Crystal record: Cd4MgS4Te (Imm2)

This crystal was modelled from Cd4HgS4Te (Imm2; itself made from Cd5S4Te by substitution) by replacing Hg by Mg.

Method
PBEsol: plane-wave DFT (VASP), gave the structure
HSE06: hybrid DFT (VASP), at the PBEsol geometry
PET-OMAD-S: machine-learned potential, relaxed for itself

Computing times, on virtual CPUs of a shared Intel Xeon server
Method | k-points | One run
PBEsol (VASP) | 5×5×5 | 3.1 min on 1 CPU
r2SCAN (VASP) | 5×5×5 | 3 min on 4 CPUs
TASK (VASP) | 5×5×5 | 11 min on 2 CPUs
CAM-B3LYP (VASP) | 3×3×3 | 2.1 min on 16 CPUs
HSE06 (VASP) | 3×3×3 | 2 min on 16 CPUs
PET-OMAD-S | n/a | under 1 s on 1 CPU
One run is the wall time to compute the 10-atom cell from scratch, at fixed geometry with those k-points, plus any analysis of its bands, orbitals and charges, which differs between methods.

Spin-orbit coupling is left out of the properties listed below, though the crystal holds Te. The formation energy's elemental references include the S8 molecule.

Structure
data_Cd4MgS4Te
_symmetry_space_group_name_H-M 'Imm2'
_symmetry_Int_Tables_number 44
_cell_length_a 4.224
_cell_length_b 4.224
_cell_length_c 29.127
_cell_angle_alpha 90
_cell_angle_beta 90
_cell_angle_gamma 90
loop_
_atom_site_label
_atom_site_fract_x
_atom_site_fract_y
_atom_site_fract_z
S1 0 0.5 0.1381
S2 0.5 0 0.0512
S3 0.5 0 0.4546
S4 0 0.5 0.358
Cd1 0 0 0.8093
Cd2 0 0 0.1868
Cd3 0 0 0.0029
Cd4 0 0 0.4064
Te1 0.5 0 0.2481
Mg1 0 0 0.5945

Stability
At 0 K, PBEsol finds no imaginary vibration at the zone centre.

Properties
Band gap (eV): PBEsol gives 0.64, HSE06 gives 1.62
Formation energy (eV/atom): PBEsol gives −0.705, PET-OMAD-S gives −0.718
Volume per atom (Å³): PBEsol gives 25.99, PET-OMAD-S gives 25.96
Bulk modulus (GPa): PBEsol gives 56, PET-OMAD-S gives 55

In PBEsol the gap is nearly direct; the valence edge is mainly Te p; the conduction edge is mainly Cd s and S s. CAM-B3LYP typically makes a semiconductor's gap 2.5 eV too wide. The hybrid CAM-B3LYP in the program VASP disagrees on the band gap, giving 4.89 eV. TASK in the program VASP disagrees on the band gap, giving 2.12 eV.